Relaxed structures: Sn4GeSSe9

Sheets with different numbers of layers were taken from layered Sn4GeSSe9, stacked as in the bulk. Each sheet stands free in vacuum, and its atoms and in-plane lattice relaxed.

Sn4GeSSe9 (Cm), relaxed in rVV10:
{"group": "Cm", "cell": {"a": 23.359, "b": 3.881, "c": 9.019, "beta": 107.39}, "sites": [["Ge", "2a", 0.2992, 0.5, 0.4004], ["S", "2a", 0.1165, 0.5, 0.5119], ["Se", "2a", 0.0113, 0, 0.7019], ["Se", "2a", 0.0888, 0.5, 0.0919], ["Se", "2a", 0.1869, 0, 0.885], ["Se", "2a", 0.2164, 0, 0.3029], ["Se", "2a", 0.2866, 0.5, 0.6805], ["Se", "2a", 0.3123, 0.5, 0.1191], ["Se", "2a", 0.3813, 0, 0.4968], ["Se", "2a", 0.4124, 0, 0.9129], ["Se", "2a", 0.4889, 0.5, 0.3018], ["Sn", "2a", 0.0007, 0, 0.0043], ["Sn", "2a", 0.0994, 0.5, 0.7906], ["Sn", "2a", 0.1982, 0, 0.5893], ["Sn", "2a", 0.4007, 0, 0.2107]]}

A sheet of Sn4GeSSe9 (Cm), 1 layer, relaxed in r2SCAN+D3(BJ):
15
Lattice="3.7689 0 0 -1.8844 16.264 0 0 0 16.3399" pbc="T T F"
Se 0 15.147 6.542
Se 0 2.223 6.569
Se 0 8.735 6.638
Se 1.884 11.782 6.6
S 1.884 5.456 6.738
Ge 1.884 9.739 8.148
Sn 0 12.947 8.143
Sn 1.884 16.257 8.13
Sn 1.884 3.304 8.166
Sn 0 6.544 8.158
Se 0 10.736 9.646
Se 1.884 1.083 9.722
Se 1.884 7.717 9.696
Se 1.884 14.061 9.719
Se 0 4.381 9.77

A sheet of Sn4GeSSe9 (Cm), 1 layer, relaxed in rVV10:
15
Lattice="3.8499 0 0 -1.925 16.5891 0 0 0 16.3399" pbc="T T F"
Se 0 2.271 6.529
Se 0 15.451 6.499
Se 0 8.907 6.593
Se 1.925 12.018 6.555
S 1.925 5.564 6.709
Ge 1.925 9.932 8.15
Sn 0 13.204 8.142
Sn 1.925 16.583 8.128
Sn 1.925 3.372 8.166
Sn 0 6.675 8.157
Se 1.925 7.87 9.74
Se 0 10.952 9.69
Se 1.925 1.103 9.761
Se 0 4.468 9.81
Se 1.925 14.341 9.756

A sheet of Sn4GeSSe9 (Cm), 2 layers, relaxed in r2SCAN+D3(BJ):
30
Lattice="3.7725 0 0 -1.8863 16.2748 0 0 0 22.3489" pbc="T T F"
Se -0.002 2.229 6.455
Se -0.002 15.164 6.472
S 1.884 5.483 6.608
Se -0.002 8.781 6.552
Se 1.884 11.822 6.551
Sn 3.77 0.014 8.048
Sn 1.884 3.325 8.037
Sn -0.002 6.565 8.032
Ge 1.884 9.768 8.075
Sn -0.002 12.982 8.1
Se 1.884 1.118 9.626
Se -0.002 4.401 9.634
Se 1.884 7.716 9.59
Se -0.002 10.751 9.584
Se 1.884 14.109 9.662
Se 0.002 2.201 12.71
Se 1.888 5.26 12.728
Se 0.002 8.592 12.696
Se 1.888 11.909 12.666
S 0.002 15.165 12.787
Ge 1.889 3.186 14.236
Sn 0.002 13.016 14.238
Sn -1.884 16.261 14.2
Sn 0.002 6.398 14.293
Sn 1.889 9.702 14.276
Se 1.889 1.145 15.751
Se 0.003 4.159 15.751
Se 0.002 10.821 15.843
Se 1.889 14.11 15.827
Se 1.889 7.506 15.873

A sheet of Sn4GeSSe9 (Cm), 2 layers, relaxed in rVV10:
30
Lattice="3.8695 0 0 -1.9347 16.6683 0 0 0 22.3489" pbc="T T F"
Se -0.001 2.255 6.492
Se -0.001 15.494 6.523
Se -0.001 8.975 6.625
Se 1.934 12.076 6.626
S 1.934 5.592 6.66
Sn 1.934 3.379 8.106
Sn -0.001 6.694 8.113
Sn 1.934 16.655 8.128
Ge 1.934 9.977 8.2
Sn -0.001 13.271 8.207
Se 1.934 1.12 9.745
Se -0.001 4.475 9.742
Se 1.934 7.85 9.733
Se -0.001 10.994 9.747
Se 1.934 14.437 9.797
Se 0.001 2.27 12.547
Se 1.936 12.214 12.538
Se 1.936 5.442 12.589
Se 0.001 8.831 12.591
S 0.001 15.555 12.655
Sn 0.001 0.014 14.092
Ge 1.936 3.289 14.118
Sn 0.001 13.362 14.14
Sn 0.001 6.581 14.216
Sn 1.936 9.962 14.213
Se 1.936 1.2 15.677
Se 0.001 4.275 15.682
Se 1.936 7.708 15.839
Se 0.001 11.122 15.804
Se 1.936 14.484 15.76
